Relaxed structures: RhSn2

In RhSn2, one Rh atom in 8 was replaced by Si, Zr or Nb. All runs used one cell of 24 atoms, in which the atoms and the lattice relaxed.

RhSn2 (I4/mcm), relaxed in AM05 (VASP):
{"group": "I4/mcm", "cell": {"a": 6.393, "c": 5.644}, "sites": [["Rh", "4a", 0, 0, 0.25], ["Sn", "8h", 0.1624, 0.3376, 0]]}

Si substituting for Rh in RhSn2 (I4/mcm), 1 in 8, relaxed in r2SCAN (our DFT code):
{"group": "I422", "cell": {"a": 9.228, "c": 11.379}, "sites": [["Rh", "2b", 0, 0, 0.5], ["Rh", "4c", 0, 0.5, 0], ["Rh", "4d", 0, 0.5, 0.25], ["Rh", "4e", 0, 0, 0.2059], ["Si", "2a", 0, 0, 0], ["Sn", "16k", 0.0839, 0.2454, 0.3704], ["Sn", "16k", 0.0955, 0.265, 0.8753]]}

Si substituting for Rh in RhSn2 (I4/mcm), 1 in 8, relaxed in PBEsol (our DFT code):
{"group": "I422", "cell": {"a": 9.175, "c": 11.26}, "sites": [["Rh", "2b", 0, 0, 0.5], ["Rh", "4c", 0, 0.5, 0], ["Rh", "4d", 0, 0.5, 0.25], ["Rh", "4e", 0, 0, 0.2126], ["Si", "2a", 0, 0, 0], ["Sn", "16k", 0.084, 0.2457, 0.3701], ["Sn", "16k", 0.0954, 0.2631, 0.876]]}

Si substituting for Rh in RhSn2 (I4/mcm), 1 in 8, relaxed in HSE06 (our DFT code):
{"group": "I422", "cell": {"a": 9.195, "c": 11.314}, "sites": [["Rh", "2b", 0, 0, 0.5], ["Rh", "4c", 0, 0.5, 0], ["Rh", "4d", 0, 0.5, 0.25], ["Rh", "4e", 0, 0, 0.2039], ["Si", "2a", 0, 0, 0], ["Sn", "16k", 0.085, 0.246, 0.3713], ["Sn", "16k", 0.0951, 0.2653, 0.8749]]}

Zr substituting for Rh in RhSn2 (I4/mcm), 1 in 8, relaxed in r2SCAN (our DFT code):
{"group": "I422", "cell": {"a": 9.254, "c": 11.419}, "sites": [["Rh", "2b", 0, 0, 0.5], ["Rh", "4c", 0, 0.5, 0], ["Rh", "4d", 0, 0.5, 0.25], ["Rh", "4e", 0, 0, 0.2407], ["Sn", "16k", 0.0849, 0.2467, 0.3719], ["Sn", "16k", 0.0936, 0.2627, 0.8713], ["Zr", "2a", 0, 0, 0]]}

Zr substituting for Rh in RhSn2 (I4/mcm), 1 in 8, relaxed in PBEsol (our DFT code):
{"group": "I422", "cell": {"a": 9.208, "c": 11.31}, "sites": [["Rh", "2b", 0, 0, 0.5], ["Rh", "4c", 0, 0.5, 0], ["Rh", "4d", 0, 0.5, 0.25], ["Rh", "4e", 0, 0, 0.2413], ["Sn", "16k", 0.0858, 0.2472, 0.3724], ["Sn", "16k", 0.0928, 0.2618, 0.8718], ["Zr", "2a", 0, 0, 0]]}

Zr substituting for Rh in RhSn2 (I4/mcm), 1 in 8, relaxed in HSE06 (our DFT code):
{"group": "I422", "cell": {"a": 9.217, "c": 11.345}, "sites": [["Rh", "2b", 0, 0, 0.5], ["Rh", "4c", 0, 0.5, 0], ["Rh", "4d", 0, 0.5, 0.25], ["Rh", "4e", 0, 0, 0.2401], ["Sn", "16k", 0.0853, 0.2469, 0.3718], ["Sn", "16k", 0.0934, 0.2627, 0.8715], ["Zr", "2a", 0, 0, 0]]}

Nb substituting for Rh in RhSn2 (I4/mcm), 1 in 8, relaxed in r2SCAN (our DFT code):
{"group": "I422", "cell": {"a": 9.218, "c": 11.336}, "sites": [["Nb", "2a", 0, 0, 0], ["Rh", "2b", 0, 0, 0.5], ["Rh", "4c", 0, 0.5, 0], ["Rh", "4d", 0, 0.5, 0.25], ["Rh", "4e", 0, 0, 0.2391], ["Sn", "16k", 0.0853, 0.2475, 0.3718], ["Sn", "16k", 0.0935, 0.2592, 0.8753]]}

Nb substituting for Rh in RhSn2 (I4/mcm), 1 in 8, relaxed in PBEsol (our DFT code):
{"group": "I422", "cell": {"a": 9.172, "c": 11.244}, "sites": [["Nb", "2a", 0, 0, 0], ["Rh", "2b", 0, 0, 0.5], ["Rh", "4c", 0, 0.5, 0], ["Rh", "4d", 0, 0.5, 0.25], ["Rh", "4e", 0, 0, 0.2401], ["Sn", "16k", 0.0861, 0.2478, 0.3722], ["Sn", "16k", 0.0928, 0.2586, 0.8752]]}

Nb substituting for Rh in RhSn2 (I4/mcm), 1 in 8, relaxed in AM05 (VASP):
{"group": "I422", "cell": {"a": 9.153, "c": 11.218}, "sites": [["Nb", "2a", 0, 0, 0], ["Rh", "2b", 0, 0, 0.5], ["Rh", "4c", 0, 0.5, 0], ["Rh", "4d", 0, 0.5, 0.25], ["Rh", "4e", 0, 0, 0.2412], ["Sn", "16k", 0.086, 0.2479, 0.3724], ["Sn", "16k", 0.0924, 0.2584, 0.875]]}

Nb substituting for Rh in RhSn2 (I4/mcm), 1 in 8, relaxed in HSE06 (our DFT code):
{"group": "I422", "cell": {"a": 9.183, "c": 11.256}, "sites": [["Nb", "2a", 0, 0, 0], ["Rh", "2b", 0, 0, 0.5], ["Rh", "4c", 0, 0.5, 0], ["Rh", "4d", 0, 0.5, 0.25], ["Rh", "4e", 0, 0, 0.2383], ["Sn", "16k", 0.0857, 0.2477, 0.3717], ["Sn", "16k", 0.0934, 0.2593, 0.8753]]}
